Relaxed structures: TiO2

In TiO2, one Ti atom in 8 was replaced by Ni, Zn or Ge. All runs used one cell of 24 atoms, in which the atoms and the lattice relaxed.

Ni substituting for Ti in TiO2 (Pnma), 1 in 8, relaxed in HSE06:
24
Lattice="-0.0133 2.9392 4.8452 -0.0133 -2.9392 4.8452 9.371 0 -0.0271" pbc="T T T"
O 4.998 -0.733 1.444
O 2.535 0.735 1.59
Ti 5.96 0.735 2.154
Ti 3.341 -0.72 2.623
O 6.844 -0.742 3.183
O 4.315 0.735 3.371
O 9.146 -2.204 3.864
O 9.049 0.735 3.877
O 2.104 -0.754 4.088
O 2.104 2.224 4.088
Ti 8.085 -0.722 4.628
Ti 8.085 2.192 4.628
Ni 1.241 -2.204 5.01
Ti 1.312 0.735 5.038
O 7.204 -2.204 5.589
O 7.259 0.735 5.63
O 0.328 -0.82 5.798
O 0.328 2.29 5.798
O 4.985 -0.736 6.289
O 2.495 0.735 6.493
Ti 5.924 0.735 7.075
Ti 3.328 -0.749 7.468
O 6.831 -0.728 8.028
O 4.335 0.735 8.207

Ni substituting for Ti in TiO2 (Pnma), 1 in 8, relaxed in PBEsol:
24
Lattice="-0.0066 2.9337 4.8346 -0.0066 -2.9337 4.8346 9.3921 0 -0.0138" pbc="T T T"
O 4.996 -0.735 1.421
O 2.54 0.733 1.611
Ti 5.971 0.733 2.122
Ti 3.356 -0.722 2.659
O 6.863 -0.739 3.161
O 4.346 0.733 3.389
O 9.087 0.733 3.846
O 9.191 -2.2 3.852
O 2.123 -0.755 4.11
O 2.123 2.222 4.11
Ti 8.113 -0.72 4.586
Ti 8.113 2.187 4.586
Ni 1.269 -2.2 5.024
Ti 1.284 0.733 5.099
O 7.221 -2.2 5.559
O 7.287 0.733 5.61
O 0.322 -0.808 5.807
O 0.322 2.275 5.807
O 4.99 -0.732 6.255
O 2.512 0.733 6.514
Ti 5.939 0.733 7.03
Ti 3.35 -0.745 7.493
O 6.857 -0.728 7.996
O 4.373 0.733 8.222

Ni substituting for Ti in TiO2 (Pnma), 1 in 8, relaxed in r2SCAN:
24
Lattice="-0.0118 2.9465 4.8176 -0.0118 -2.9465 4.8176 9.4273 0 -0.0239" pbc="T T T"
O 5.01 -0.736 1.403
O 2.541 0.737 1.619
Ti 5.99 0.737 2.088
Ti 3.365 -0.724 2.666
O 6.885 -0.743 3.131
O 4.363 0.737 3.378
O 9.225 -2.21 3.82
O 9.122 0.737 3.823
O 2.127 -0.761 4.109
O 2.127 2.234 4.109
Ti 8.141 -0.725 4.545
Ti 8.141 2.198 4.545
Ni 1.259 -2.21 5.015
Ti 1.285 0.737 5.095
O 7.249 -2.21 5.522
O 7.305 0.737 5.566
O 0.316 -0.813 5.794
O 0.316 2.286 5.794
O 4.998 -0.737 6.221
O 2.513 0.737 6.501
Ti 5.954 0.737 6.975
Ti 3.353 -0.749 7.483
O 6.874 -0.73 7.949
O 4.386 0.737 8.189

Zn substituting for Ti in TiO2 (Pnma), 1 in 8, spin-polarized, relaxed in HSE06:
24
Lattice="-0.0434 2.972 4.916 -0.0434 -2.972 4.916 9.5513 0 -0.0849" pbc="T T T"
O 5.15 -0.754 1.483
O 2.757 0.743 1.507
Ti 6.059 0.743 2.293
Ti 3.423 -0.715 2.496
O 6.899 -0.749 3.32
O 4.416 0.743 3.344
O 2.128 -0.62 3.913
O 2.128 2.106 3.913
O 9.093 0.743 3.95
O 9.153 -2.229 4.074
Ti 8.111 -0.719 4.788
Ti 8.111 2.205 4.788
Zn 1.498 -2.229 4.903
Ti 1.337 0.743 4.86
O 7.28 -2.229 5.757
O 7.371 0.743 5.814
O 0.261 -0.783 5.886
O 0.261 2.269 5.886
O 5.106 -0.732 6.399
O 2.519 0.743 6.428
Ti 5.951 0.743 7.261
Ti 3.38 -0.771 7.412
O 6.856 -0.737 8.236
O 4.326 0.743 8.257

Zn substituting for Ti in TiO2 (Pnma), 1 in 8, spin-polarized, relaxed in PBEsol:
24
Lattice="0.0024 2.9565 4.9234 0.0024 -2.9565 4.9234 9.4725 0 0.0048" pbc="T T T"
O 5.065 -0.732 1.488
O 2.645 0.739 1.723
Ti 6.056 0.739 2.189
Ti 3.409 -0.706 2.714
O 6.929 -0.754 3.225
O 4.452 0.739 3.455
O 9.118 0.739 3.936
O 9.144 -2.217 3.959
O 2.198 -0.655 4.148
O 2.198 2.133 4.148
Ti 8.147 -0.707 4.688
Ti 8.147 2.185 4.688
Zn 1.41 -2.217 5.105
Ti 1.321 0.739 5.204
O 7.271 -2.217 5.688
O 7.297 0.739 5.708
O 0.275 -0.744 5.875
O 0.275 2.222 5.875
O 5.067 -0.746 6.411
O 2.532 0.739 6.652
Ti 5.991 0.739 7.196
Ti 3.412 -0.772 7.637
O 6.932 -0.724 8.148
O 4.439 0.739 8.36

Zn substituting for Ti in TiO2 (Pnma), 1 in 8, spin-polarized, relaxed in r2SCAN:
24
Lattice="-0.0332 2.9755 4.8602 -0.0332 -2.9755 4.8602 9.5932 0 -0.0638" pbc="T T T"
O 5.178 -0.75 1.453
O 2.759 0.744 1.488
Ti 6.084 0.744 2.266
Ti 3.442 -0.716 2.495
O 6.927 -0.753 3.313
O 4.432 0.744 3.349
O 9.179 -2.232 3.906
O 2.128 -0.656 3.889
O 9.142 0.744 3.884
O 2.128 2.144 3.889
Ti 8.189 -0.714 4.747
Ti 8.189 2.202 4.747
Zn 1.42 -2.232 4.884
Ti 1.324 0.744 4.863
O 7.376 -2.232 5.731
O 0.309 -0.794 5.787
O 7.44 0.744 5.782
O 0.309 2.282 5.787
O 5.144 -0.738 6.314
O 2.559 0.744 6.368
Ti 5.993 0.744 7.205
Ti 3.409 -0.772 7.355
O 6.894 -0.734 8.173
O 4.369 0.744 8.206

Ge substituting for Ti in TiO2 (Pnma), 1 in 8, relaxed in HSE06:
24
Lattice="0.0069 2.9445 4.856 0.0069 -2.9445 4.856 9.4075 0 0.0135" pbc="T T T"
O 5.012 -0.735 1.447
O 2.52 0.736 1.695
Ti 5.99 0.736 2.099
Ti 3.383 -0.734 2.748
O 6.893 -0.74 3.138
O 4.378 0.736 3.405
O 9.186 -2.208 3.913
O 9.125 0.736 3.9
O 2.169 -0.793 4.177
O 2.169 2.265 4.177
Ti 8.122 -0.733 4.542
Ti 8.122 2.206 4.542
Ge 1.335 -2.208 5.125
Ti 1.24 0.736 5.254
O 7.237 -2.208 5.554
O 7.266 0.736 5.573
O 0.325 -0.772 5.847
O 0.325 2.244 5.847
O 5.019 -0.737 6.303
O 2.545 0.736 6.586
Ti 5.99 0.736 6.982
Ti 3.39 -0.738 7.604
O 6.9 -0.733 7.994
O 4.414 0.736 8.255

Ge substituting for Ti in TiO2 (Pnma), 1 in 8, relaxed in PBEsol:
24
Lattice="0.0104 2.9401 4.863 0.0104 -2.9401 4.863 9.3791 0 0.0203" pbc="T T T"
O 4.964 -0.736 1.425
O 2.497 0.735 1.762
Ti 5.968 0.735 2.059
Ti 3.384 -0.732 2.801
O 6.893 -0.737 3.087
O 4.407 0.735 3.434
O 9.198 -2.205 3.904
O 9.137 0.735 3.886
O 2.188 -0.781 4.245
O 2.188 2.251 4.245
Ti 8.105 -0.729 4.503
Ti 8.105 2.2 4.503
Ge 1.333 -2.205 5.175
Ti 1.222 0.735 5.32
O 7.196 -2.205 5.502
O 7.233 0.735 5.531
O 0.288 -0.773 5.884
O 0.288 2.243 5.884
O 4.975 -0.734 6.288
O 2.523 0.735 6.659
Ti 5.966 0.735 6.95
Ti 3.395 -0.738 7.664
O 6.904 -0.733 7.95
O 4.441 0.735 8.296

Ge substituting for Ti in TiO2 (Pnma), 1 in 8, relaxed in r2SCAN:
24
Lattice="0.0065 2.951 4.8483 0.0065 -2.951 4.8483 9.3948 0 0.0127" pbc="T T T"
O 4.961 -0.737 1.408
O 2.483 0.738 1.781
Ti 5.974 0.738 2.018
Ti 3.385 -0.734 2.82
O 6.911 -0.74 3.044
O 4.416 0.738 3.431
O 9.224 -2.213 3.882
O 9.16 0.738 3.862
O 2.192 -0.797 4.261
O 2.192 2.272 4.261
Ti 8.121 -0.734 4.457
Ti 8.121 2.209 4.457
Ge 1.325 -2.213 5.185
Ti 1.22 0.738 5.326
O 7.2 -2.213 5.453
O 7.234 0.738 5.479
O 0.282 -0.78 5.871
O 0.282 2.255 5.871
O 4.968 -0.739 6.257
O 2.514 0.738 6.663
Ti 5.968 0.738 6.893
Ti 3.392 -0.741 7.668
O 6.918 -0.735 7.892
O 4.451 0.738 8.271
